Relaxed structures: InGaP2

A uniaxial stress strained InGaP2 along [1-100]. Positive strain is tensile. Indices refer to the conventional cell of the ordered crystal (P3m1). On the cubic axes of the simpler crystal in which Ga and In aren't told apart, [1-100] is of the type <211>. The atoms and the rest of the lattice relaxed, so that the only stress is the imposed one.

InGaP2 (P3m1), -1% uniaxial strain along [1-100], relaxed in PBE (VASP):
{"group": "Cm", "cell": {"a": 6.949, "b": 4.066, "c": 19.956, "beta": 90.24}, "sites": [["Ga", "2a", 0, 0, 0.5094], ["Ga", "2a", 0.1668, 0.5, 0.6663], ["Ga", "2a", 0.3335, 0, 0.8232], ["In", "2a", 0.0009, 0, 0.9895], ["In", "2a", 0.1675, 0.5, 0.166], ["In", "2a", 0.3341, 0, 0.3425], ["P", "2a", 0.1661, 0.5, 0.5466], ["P", "2a", 0.1663, 0.5, 0.0378], ["P", "2a", 0.3328, 0, 0.7036], ["P", "2a", 0.3329, 0, 0.2142], ["P", "2a", 0.4994, 0.5, 0.3903], ["P", "2a", 0.4996, 0.5, 0.8605]]}

InGaP2 (P3m1), -2% uniaxial strain along [1-100], relaxed in PBE (VASP):
{"group": "Cm", "cell": {"a": 6.879, "b": 4.08, "c": 19.987, "beta": 90.49}, "sites": [["Ga", "2a", 0.0002, 0, 0.5094], ["Ga", "2a", 0.167, 0.5, 0.6662], ["Ga", "2a", 0.3338, 0, 0.8231], ["In", "2a", 0.0018, 0, 0.9893], ["In", "2a", 0.1683, 0.5, 0.1659], ["In", "2a", 0.3348, 0, 0.3424], ["P", "2a", 0.1655, 0.5, 0.5468], ["P", "2a", 0.1658, 0.5, 0.0379], ["P", "2a", 0.3323, 0, 0.2144], ["P", "2a", 0.3324, 0, 0.7037], ["P", "2a", 0.4988, 0.5, 0.3906], ["P", "2a", 0.4992, 0.5, 0.8606]]}

InGaP2 (P3m1), -3% uniaxial strain along [1-100], relaxed in PBE (VASP):
{"group": "Cm", "cell": {"a": 6.809, "b": 4.095, "c": 20.017, "beta": 90.79}, "sites": [["Ga", "2a", 0.0004, 0, 0.5094], ["Ga", "2a", 0.1674, 0.5, 0.6661], ["Ga", "2a", 0.3342, 0, 0.8229], ["In", "2a", 0.0028, 0, 0.9891], ["In", "2a", 0.1691, 0.5, 0.1657], ["In", "2a", 0.3355, 0, 0.3423], ["P", "2a", 0.1649, 0.5, 0.5469], ["P", "2a", 0.1654, 0.5, 0.038], ["P", "2a", 0.3316, 0, 0.2145], ["P", "2a", 0.3319, 0, 0.7037], ["P", "2a", 0.498, 0.5, 0.3908], ["P", "2a", 0.4988, 0.5, 0.8606]]}

InGaP2 (P3m1), -3% uniaxial strain along [1-100], other dimensions held, relaxed in PBE (VASP):
{"group": "Cm", "cell": {"a": 6.809, "b": 4.053, "c": 19.929, "beta": 90.0}, "sites": [["Ga", "2a", 0.0016, 0, 0.4904], ["Ga", "2a", 0.1673, 0.5, 0.3338], ["Ga", "2a", 0.3327, 0, 0.1771], ["In", "2a", 0.0014, 0, 0.0112], ["In", "2a", 0.1693, 0.5, 0.8344], ["In", "2a", 0.3374, 0, 0.6578], ["P", "2a", 0.1639, 0.5, 0.962], ["P", "2a", 0.1659, 0.5, 0.453], ["P", "2a", 0.3316, 0, 0.2963], ["P", "2a", 0.3318, 0, 0.7854], ["P", "2a", 0.4971, 0.5, 0.1395], ["P", "2a", 0.4998, 0.5, 0.609]]}
